Relaxed structures: HfZr2S6

In HfZr2S6, a fraction x of the Zr atoms was replaced by Mo. Every composition used one cell of 9 atoms with 2 of these sites, and the atoms and the lattice relaxed.

HfZr2S6 (P-31m), relaxed in SCAN+rVV10 (VASP):
{"group": "P-31m", "cell": {"a": 6.331, "c": 5.898}, "sites": [["Hf", "1a", 0, 0, 0], ["S", "6k", 0, 0.3293, 0.2433], ["Zr", "2c", "1/3", "2/3", 0]]}

HfZr2S6 (P-31m), relaxed in LDA (SIESTA):
{"group": "P-31m", "cell": {"a": 6.189, "c": 5.581}, "sites": [["Hf", "1a", 0, 0, 0], ["S", "6k", 0, 0.33, 0.2608], ["Zr", "2c", "1/3", "2/3", 0]]}

HfZrMoS6 (P312), relaxed in rev-vdW-DF2 (VASP):
{"group": "P312", "cell": {"a": 6.019, "c": 5.779}, "sites": [["Hf", "1a", 0, 0, 0], ["Mo", "1c", "1/3", "2/3", 0], ["S", "6l", 0.0135, 0.3435, 0.2612], ["Zr", "1e", "2/3", "1/3", 0]]}

HfZrMoS6 (P312), relaxed in SCAN+rVV10 (VASP):
{"group": "P312", "cell": {"a": 6.047, "c": 5.825}, "sites": [["Hf", "1a", 0, 0, 0], ["Mo", "1c", "1/3", "2/3", 0], ["S", "6l", 0.0139, 0.3427, 0.2547], ["Zr", "1e", "2/3", "1/3", 0]]}

HfZrMoS6 (P312), relaxed in LDA (SIESTA):
{"group": "P312", "cell": {"a": 5.91, "c": 5.554}, "sites": [["Hf", "1a", 0, 0, 0], ["Mo", "1c", "1/3", "2/3", 0], ["S", "6l", 0.0135, 0.343, 0.2713], ["Zr", "1e", "2/3", "1/3", 0]]}

HfMo2S6 (P-31m), unstable to distortion according to a learned potential, relaxed in rev-vdW-DF2 (VASP):
{"group": "P-31m", "cell": {"a": 5.759, "c": 5.83}, "sites": [["Hf", "1a", 0, 0, 0], ["Mo", "2c", "1/3", "2/3", 0], ["S", "6k", 0, 0.3409, 0.2644]]}
